Crystal record: LiBiVO4 (Imma)

The starting structure is that of LiCoSbO4 (Imma), with Co replaced by V, and Sb replaced by Bi.

Method
VASP relaxed the atoms and the lattice in PBE+U, with PBE PAW potentials (Li_sv, O, V_pv, Bi), a 520 eV cutoff, Gaussian smearing of 0.05 eV, U = 3.25 eV on V d and 4×4×2 k-points along the computed cell's own vectors. r2SCAN was run once at that geometry, with no U, from the same starting spins. The spins are collinear and spin–orbit coupling is left out, so no moment has an orbital part. An atom's moment is the part within a sphere round it, so the atoms' moments needn't add up to the cell's. In a test, such moments on V to Ni lay typically 0.2 to 0.4 μB from measured ordered moments. In a test, a search of spin orders like the one below ended with antiparallel spins for three in four known antiferromagnets, and with parallel ones for seven in eight ferromagnets.

Computing times, on virtual CPUs of a shared server
Method | k-points | Work | Runs | Total CPU time
PBE+U (VASP) | 4×4×2 | 1 cell of 28 atoms, relaxed | 7 | 2.3 h
r2SCAN (VASP) | 4×4×2 | 1 cell of 28 atoms, fixed geometry | 1 | 60 min
A total includes any relaxation, mostly from another method's geometry, and further runs for band edges, spin states, other properties or references, whose cells and meshes can differ.

A machine-learned potential finds that the relaxed structure, once disturbed, distorts and gains about 47 meV per atom or more. The PBE+U formation energy is against the pure elements, each relaxed by the same method but with no U on V. It includes the fitted corrections of Wang et al. (2021) that the Materials Project uses: −0.687 eV for each O and −1.700 eV for each V. In a test on known compounds, such values lay typically 0.05 eV per atom from measured enthalpies, and over 0.18 in one case of ten. It doesn't show whether the crystal is stable against other compounds.

Structure
The crystal is orthorhombic (Imma). Its 28-atom cell in extended XYZ format, in Å:
28
Lattice="6.1407 0 0 -3.0704 3.5377 4.5494 0 -7.0753 9.0988" pbc="T T T"
Li 0 1.769 3.76
Li 3.07 -5.306 9.888
Li 3.07 -1.769 8.31
Li 0 -1.769 5.338
O 1.539 -1.769 9.429
O 1.531 1.769 4.879
O 1.539 -5.306 8.769
O 1.531 -1.769 4.22
O 3.07 -3.966 6.838
O 0 -3.109 11.388
O 0 0.429 6.81
O 3.07 -0.429 2.261
O -1.531 1.769 4.879
O -1.539 -1.769 9.429
O 4.61 -1.769 4.22
O 4.601 -5.306 8.769
O 0 -0.429 2.289
O 3.07 0.429 6.838
O 3.07 -3.109 11.359
O 0 -3.966 6.81
V 1.535 -1.769 2.275
V 1.535 -5.306 6.824
V 4.606 -5.306 6.824
V 4.606 -1.769 2.275
Bi 0 0 0
Bi 0 -3.538 9.099
Bi 3.07 -3.538 4.549
Bi 3.07 0 4.549

Spin moments in μB, in the same order of atoms:
PBE+U: 0.00 0.00 0.00 0.00 0.03 −0.03 0.03 −0.03 0.01 0.02 −0.01 −0.02 −0.03 0.03 −0.03 0.03 −0.01 −0.02 0.01 0.02 1.08 −1.08 −1.08 1.08 0.00 0.01 0.00 −0.01
r2SCAN: 0.00 0.00 0.00 0.00 0.04 −0.04 0.04 −0.04 0.00 0.01 0.00 −0.01 −0.04 0.04 −0.04 0.04 0.00 −0.01 0.00 0.01 1.07 −1.07 −1.07 1.07 0.00 0.00 0.00 0.00

Results
Net spin moment of the 28-atom cell: PBE+U gives 0.00 μB, r2SCAN gives 0.00 μB
Formation energy: PBE+U gives −2.066 eV/atom
Volume: PBE+U gives 14.12 Å³ per atom

In PBE+U the state given has antiparallel spins that cancel, and a gap at the computed k-points. Its spins started with sizes of 3 μB on V. The cell was doubled to hold this order. The crystal was first relaxed from a start with parallel spins, and two other patterns of signs were then tried at that geometry. The lower lay 1 meV per atom of V below the first state, so it was relaxed in its turn and is the one given. The first had parallel spins, with a net moment of 4.00 μB for this cell. So small a difference leaves the true order open. The relaxation kept the symmetry of the atoms and their starting spins. Any distortions of under 0.02 Å were then averaged out.